Relaxed structures: SnGeO2

One point defect at a time was put into SnGeO2: Ge interstitial; Sn interstitial; H interstitial. The perfect cell has 32 atoms. Its lattice was held, and the atoms relaxed.

SnGeO2 (P4/nmm), relaxed in r2SCAN+rVV10:
{"group": "P4/nmm", "origin": 2, "cell": {"a": 3.678, "c": 9.099}, "sites": [["Ge", "2c", 0.25, 0.25, 0.1076], ["O", "2a", 0.25, 0.75, 0], ["O", "2b", 0.25, 0.75, 0.5], ["Sn", "2c", 0.25, 0.25, 0.6305]]}

A neutral Ge interstitial in SnGeO2 (P4/nmm), 32-atom cell, relaxed in r2SCAN+rVV10:
{"group": "P4mm", "cell": {"a": 7.355, "c": 9.099}, "sites": [["Ge", "1a", 0, 0, 0.1243], ["Ge", "1b", 0.5, 0.5, 0.0313], ["Ge", "1b", 0.5, 0.5, 0.2806], ["Ge", "2c", 0, 0.5, 0.0989], ["Ge", "4d", 0.2342, 0.2342, 0.8782], ["O", "4e", 0, 0.25, 0.5186], ["O", "4e", 0, 0.2501, 0.9973], ["O", "4f", 0.2449, 0.5, 0.5249], ["O", "4f", 0.2488, 0.5, 0.9745], ["Sn", "1a", 0, 0, 0.6452], ["Sn", "1b", 0.5, 0.5, 0.6463], ["Sn", "2c", 0, 0.5, 0.6514], ["Sn", "4d", 0.2485, 0.2485, 0.3877]]}

A neutral Ge interstitial in SnGeO2 (P4/nmm), 32-atom cell, relaxed in rVV10:
{"group": "P4mm", "cell": {"a": 7.555, "c": 9.435}, "sites": [["Ge", "1a", 0, 0, 0.1155], ["Ge", "1b", 0.5, 0.5, 0.0373], ["Ge", "1b", 0.5, 0.5, 0.2848], ["Ge", "2c", 0, 0.5, 0.0972], ["Ge", "4d", 0.2368, 0.2368, 0.8801], ["O", "4e", 0, 0.2498, 0.5201], ["O", "4e", 0, 0.2506, 0.9972], ["O", "4f", 0.2454, 0.5, 0.5226], ["O", "4f", 0.2506, 0.5, 0.9741], ["Sn", "1a", 0, 0, 0.6448], ["Sn", "1b", 0.5, 0.5, 0.6439], ["Sn", "2c", 0, 0.5, 0.648], ["Sn", "4d", 0.2469, 0.2469, 0.3902]]}

A neutral Sn interstitial in SnGeO2 (P4/nmm), 32-atom cell, relaxed in r2SCAN+rVV10:
{"group": "P4mm", "cell": {"a": 7.355, "c": 9.099}, "sites": [["Ge", "1a", 0, 0, 0.1306], ["Ge", "1b", 0.5, 0.5, 0.0076], ["Ge", "2c", 0, 0.5, 0.0949], ["Ge", "4d", 0.2293, 0.2293, 0.8762], ["O", "4e", 0, 0.2485, 0.9975], ["O", "4e", 0, 0.2485, 0.5258], ["O", "4f", 0.2436, 0.5, 0.9659], ["O", "4f", 0.244, 0.5, 0.5278], ["Sn", "1a", 0, 0, 0.6535], ["Sn", "1b", 0.5, 0.5, 0.2726], ["Sn", "1b", 0.5, 0.5, 0.6463], ["Sn", "2c", 0, 0.5, 0.6562], ["Sn", "4d", 0.2427, 0.2427, 0.3921]]}

A neutral Sn interstitial in SnGeO2 (P4/nmm), 32-atom cell, relaxed in rVV10:
{"group": "P4mm", "cell": {"a": 7.555, "c": 9.435}, "sites": [["Ge", "1a", 0, 0, 0.1161], ["Ge", "1b", 0.5, 0.5, 0.0171], ["Ge", "2c", 0, 0.5, 0.0925], ["Ge", "4d", 0.2327, 0.2327, 0.877], ["O", "4e", 0, 0.2479, 0.9966], ["O", "4e", 0, 0.2481, 0.528], ["O", "4f", 0.2443, 0.5, 0.5251], ["O", "4f", 0.2448, 0.5, 0.9654], ["Sn", "1a", 0, 0, 0.6539], ["Sn", "1b", 0.5, 0.5, 0.2798], ["Sn", "1b", 0.5, 0.5, 0.6447], ["Sn", "2c", 0, 0.5, 0.6531], ["Sn", "4d", 0.2412, 0.2412, 0.3956]]}

A neutral H interstitial in SnGeO2 (P4/nmm), 32-atom cell, relaxed in r2SCAN+rVV10:
{"group": "P4mm", "cell": {"a": 7.355, "c": 9.099}, "sites": [["Ge", "1a", 0, 0, 0.1171], ["Ge", "1b", 0.5, 0.5, 0.0641], ["Ge", "2c", 0, 0.5, 0.1172], ["Ge", "4d", 0.2406, 0.2406, 0.8882], ["H", "1b", 0.5, 0.5, 0.2318], ["O", "4e", 0, 0.249, 0.5096], ["O", "4e", 0, 0.2508, 0.0031], ["O", "4f", 0.2493, 0.5, 0.5063], ["O", "4f", 0.2553, 0.5, 0.0018], ["Sn", "1a", 0, 0, 0.6412], ["Sn", "1b", 0.5, 0.5, 0.6388], ["Sn", "2c", 0, 0.5, 0.6398], ["Sn", "4d", 0.2482, 0.2482, 0.3777]]}

A neutral H interstitial in SnGeO2 (P4/nmm), 32-atom cell, relaxed in rVV10:
{"group": "P4mm", "cell": {"a": 7.555, "c": 9.435}, "sites": [["Ge", "1a", 0, 0, 0.1155], ["Ge", "1b", 0.5, 0.5, 0.0652], ["Ge", "2c", 0, 0.5, 0.1162], ["Ge", "4d", 0.2416, 0.2416, 0.8931], ["H", "1b", 0.5, 0.5, 0.2292], ["O", "4e", 0, 0.2492, 0.5082], ["O", "4e", 0, 0.2517, 0.0043], ["O", "4f", 0.2493, 0.5, 0.5051], ["O", "4f", 0.2569, 0.5, 0.0032], ["Sn", "1a", 0, 0, 0.6361], ["Sn", "1b", 0.5, 0.5, 0.6341], ["Sn", "2c", 0, 0.5, 0.635], ["Sn", "4d", 0.2486, 0.2486, 0.3788]]}
